Relaxed structures: Sr3V2O8

In Sr3V2O8, a fraction x of the V atoms was replaced by P. Every composition used one cell of 13 atoms with 2 of these sites, and the atoms and the lattice relaxed.

Sr3VPO8 (R3m), relaxed in PBEsol (Quantum ESPRESSO):
{"group": "R3m", "cell": {"a": 5.473, "c": 19.899}, "sites": [["O", "3a", 0, 0, 0.3284], ["O", "3a", 0, 0, 0.678], ["O", "9b", 0.1695, 0.3389, 0.5644], ["O", "9b", 0.1782, 0.3564, 0.0995], ["P", "3a", 0, 0, 0.4063], ["Sr", "3a", 0, 0, 0.0012], ["Sr", "3a", 0, 0, 0.205], ["Sr", "3a", 0, 0, 0.7962], ["V", "3a", 0, 0, 0.5934]]}

Sr3P2O8 (R-3m), relaxed in r2SCAN (VASP):
{"group": "R-3m", "cell": {"a": 5.394, "c": 19.819}, "sites": [["O", "6c", 0, 0, 0.3296], ["O", "18h", 0.022, 0.511, 0.2335], ["P", "6c", 0, 0, 0.4067], ["Sr", "3a", 0, 0, 0], ["Sr", "6c", 0, 0, 0.2064]]}
